Relaxed structures: Ba2LaTaO6

The amount of Nb in Ba2LaTaO6 was varied, by putting it in place of one Ta atom in cells of 70 and 40 atoms. In each cell the atoms and the lattice relaxed.

Ba2LaTaO6 (R-3), relaxed in r2SCAN+D3(BJ):
{"group": "R-3", "cell": {"a": 6.141, "c": 14.75}, "sites": [["Ba", "6c", 0, 0, 0.2524], ["La", "3a", 0, 0, 0], ["O", "18f", 0.0339, 0.4561, 0.2445], ["Ta", "3b", 0, 0, 0.5]]}

Nb substituting for Ta in Ba2LaTaO6 (R-3), 14.3% Nb, relaxed in HSE06:
{"group": "R-3", "cell": {"a": 16.245, "c": 14.79}, "sites": [["Ba", "6c", 0, 0, 0.2534], ["Ba", "18f", 0.0475, 0.8098, 0.4141], ["Ba", "18f", 0.0476, 0.8096, 0.9195], ["La", "3a", 0, 0, 0], ["La", "18f", 0.0475, 0.8093, 0.6668], ["Nb", "3b", 0, 0, 0.5], ["O", "18f", 0.0003, 0.8776, 0.0888], ["O", "18f", 0.0204, 0.4285, 0.0889], ["O", "18f", 0.0205, 0.3061, 0.911], ["O", "18f", 0.027, 0.5033, 0.7557], ["O", "18f", 0.047, 0.9316, 0.5776], ["O", "18f", 0.068, 0.2378, 0.7556], ["O", "18f", 0.0748, 0.1905, 0.2444], ["Ta", "18f", 0.0477, 0.8096, 0.1667]]}

Nb substituting for Ta in Ba2LaTaO6 (R-3), 14.3% Nb, relaxed in PBEsol:
{"group": "R-3", "cell": {"a": 16.197, "c": 14.652}, "sites": [["Ba", "6c", 0, 0, 0.2538], ["Ba", "18f", 0.0475, 0.2378, 0.4136], ["Ba", "18f", 0.0477, 0.238, 0.92], ["La", "3a", 0, 0, 0], ["La", "18f", 0.0476, 0.2382, 0.6668], ["Nb", "3b", 0, 0, 0.5], ["O", "18f", 0.0015, 0.8779, 0.912], ["O", "18f", 0.0192, 0.7125, 0.9118], ["O", "18f", 0.021, 0.5907, 0.0882], ["O", "18f", 0.0282, 0.5255, 0.755], ["O", "18f", 0.0491, 0.1162, 0.5785], ["O", "18f", 0.0686, 0.8289, 0.7549], ["O", "18f", 0.0743, 0.8856, 0.2453], ["Ta", "18f", 0.0477, 0.2381, 0.1667]]}

Nb substituting for Ta in Ba2LaTaO6 (R-3), 14.3% Nb, relaxed in r2SCAN:
{"group": "R-3", "cell": {"a": 16.29, "c": 14.806}, "sites": [["Ba", "6c", 0, 0, 0.2529], ["Ba", "18f", 0.0476, 0.8097, 0.4144], ["Ba", "18f", 0.0477, 0.8096, 0.9192], ["La", "3a", 0, 0, 0], ["La", "18f", 0.0476, 0.8093, 0.6668], ["Nb", "3b", 0, 0, 0.5], ["O", "18f", 0.0007, 0.8779, 0.0889], ["O", "18f", 0.0202, 0.428, 0.0889], ["O", "18f", 0.0206, 0.3059, 0.9111], ["O", "18f", 0.0268, 0.5035, 0.7557], ["O", "18f", 0.0471, 0.9315, 0.5778], ["O", "18f", 0.0679, 0.2376, 0.7557], ["O", "18f", 0.075, 0.191, 0.2445], ["Ta", "18f", 0.0477, 0.8096, 0.1667]]}

Nb substituting for Ta in Ba2LaTaO6 (R-3), 25% Nb, relaxed in HSE06:
{"group": "R-3", "cell": {"a": 12.279, "c": 14.787}, "sites": [["Ba", "6c", 0, 0, 0.2532], ["Ba", "18f", 0.0003, 0.5001, 0.2527], ["La", "3a", 0, 0, 0], ["La", "9e", 0, 0.5, 0], ["Nb", "3b", 0, 0, 0.5], ["O", "18f", 0.0169, 0.7888, 0.7556], ["O", "18f", 0.017, 0.2889, 0.7555], ["O", "18f", 0.0446, 0.8951, 0.4224], ["O", "18f", 0.0613, 0.1837, 0.9111], ["Ta", "9d", 0, 0.5, 0.5]]}

Nb substituting for Ta in Ba2LaTaO6 (R-3), 25% Nb, relaxed in PBEsol:
{"group": "R-3", "cell": {"a": 12.244, "c": 14.65}, "sites": [["Ba", "6c", 0, 0, 0.2537], ["Ba", "18f", 0.0001, 0.5, 0.2531], ["La", "3a", 0, 0, 0], ["La", "9e", 0, 0.5, 0], ["Nb", "3b", 0, 0, 0.5], ["O", "18f", 0.0168, 0.291, 0.755], ["O", "18f", 0.0171, 0.7912, 0.7547], ["O", "18f", 0.0421, 0.8925, 0.4215], ["O", "18f", 0.0594, 0.1838, 0.9119], ["Ta", "9d", 0, 0.5, 0.5]]}

Nb substituting for Ta in Ba2LaTaO6 (R-3), 25% Nb, relaxed in r2SCAN:
{"group": "R-3", "cell": {"a": 12.314, "c": 14.805}, "sites": [["Ba", "6c", 0, 0, 0.2528], ["Ba", "18f", 0.0001, 0.5001, 0.7476], ["La", "3a", 0, 0, 0], ["La", "9e", 0, 0.5, 0], ["Nb", "3b", 0, 0, 0.5], ["O", "18f", 0.0166, 0.2883, 0.7559], ["O", "18f", 0.0172, 0.7887, 0.7553], ["O", "18f", 0.0444, 0.8947, 0.4222], ["O", "18f", 0.0622, 0.1838, 0.9112], ["Ta", "9d", 0, 0.5, 0.5]]}

Nb substituting for Ta in Ba2LaTaO6 (R-3), 25% Nb, relaxed in r2SCAN+D3(BJ):
{"group": "R-3", "cell": {"a": 12.283, "c": 14.746}, "sites": [["Ba", "6c", 0, 0, 0.2527], ["Ba", "18f", 0.0001, 0.5001, 0.7477], ["La", "3a", 0, 0, 0], ["La", "9e", 0, 0.5, 0], ["Nb", "3b", 0, 0, 0.5], ["O", "18f", 0.0167, 0.2888, 0.7558], ["O", "18f", 0.0172, 0.7891, 0.7552], ["O", "18f", 0.044, 0.8942, 0.422], ["O", "18f", 0.0617, 0.1837, 0.9113], ["Ta", "9d", 0, 0.5, 0.5]]}
